Relaxed structures: W2MoS4Se2

A uniaxial stress strained W2MoS4Se2 along [0001]. Positive strain is tensile. Indices refer to the conventional cell of the ordered crystal (P3m1). The atoms and the rest of the lattice relaxed, so that the only stress is the imposed one.

W2MoS4Se2 (P3m1), -2% uniaxial strain along [0001], relaxed in PBE+D3(BJ) (VASP):
{"group": "P3m1", "cell": {"a": 3.202, "c": 18.047}, "sites": [["Mo", "1a", 0, 0, 0.6673], ["S", "1a", 0, 0, 0.9049], ["S", "1b", "1/3", "2/3", 0.4299], ["S", "1c", "2/3", "1/3", 0.5818], ["S", "1c", "2/3", "1/3", 0.7528], ["Se", "1a", 0, 0, 0.0857], ["Se", "1b", "1/3", "2/3", 0.2491], ["W", "1b", "1/3", "2/3", 0.9902], ["W", "1c", "2/3", "1/3", 0.3444]]}

W2MoS4Se2 (P3m1), -1% uniaxial strain along [0001], relaxed in PBE+D3(BJ) (VASP):
{"group": "P3m1", "cell": {"a": 3.199, "c": 18.231}, "sites": [["Mo", "1a", 0, 0, 0.6673], ["S", "1a", 0, 0, 0.9057], ["S", "1b", "1/3", "2/3", 0.4291], ["S", "1c", "2/3", "1/3", 0.5825], ["S", "1c", "2/3", "1/3", 0.7521], ["Se", "1a", 0, 0, 0.085], ["Se", "1b", "1/3", "2/3", 0.2498], ["W", "1b", "1/3", "2/3", 0.9903], ["W", "1c", "2/3", "1/3", 0.3444]]}

W2MoS4Se2 (P3m1), +1% uniaxial strain along [0001], relaxed in PBE+D3(BJ) (VASP):
{"group": "P3m1", "cell": {"a": 3.196, "c": 18.599}, "sites": [["Mo", "1a", 0, 0, 0.6673], ["S", "1a", 0, 0, 0.9073], ["S", "1b", "1/3", "2/3", 0.4274], ["S", "1c", "2/3", "1/3", 0.584], ["S", "1c", "2/3", "1/3", 0.7507], ["Se", "1a", 0, 0, 0.0836], ["Se", "1b", "1/3", "2/3", 0.2512], ["W", "1b", "1/3", "2/3", 0.9905], ["W", "1c", "2/3", "1/3", 0.3441]]}

W2MoS4Se2 (P3m1), +2% uniaxial strain along [0001], relaxed in PBE+D3(BJ) (VASP):
{"group": "P3m1", "cell": {"a": 3.194, "c": 18.783}, "sites": [["Mo", "1a", 0, 0, 0.6673], ["S", "1a", 0, 0, 0.9082], ["S", "1b", "1/3", "2/3", 0.4265], ["S", "1c", "2/3", "1/3", 0.5847], ["S", "1c", "2/3", "1/3", 0.7499], ["Se", "1a", 0, 0, 0.0829], ["Se", "1b", "1/3", "2/3", 0.2519], ["W", "1b", "1/3", "2/3", 0.9907], ["W", "1c", "2/3", "1/3", 0.344]]}

W2MoS4Se2 (P3m1), +2% uniaxial strain along [0001], other dimensions held, relaxed in PBE+D3(BJ) (VASP):
{"group": "P3m1", "cell": {"a": 3.198, "c": 18.783}, "sites": [["Mo", "1a", 0, 0, 0.6673], ["S", "1a", 0, 0, 0.9083], ["S", "1b", "1/3", "2/3", 0.4265], ["S", "1c", "2/3", "1/3", 0.5847], ["S", "1c", "2/3", "1/3", 0.7498], ["Se", "1a", 0, 0, 0.0829], ["Se", "1b", "1/3", "2/3", 0.2519], ["W", "1b", "1/3", "2/3", 0.9907], ["W", "1c", "2/3", "1/3", 0.344]]}
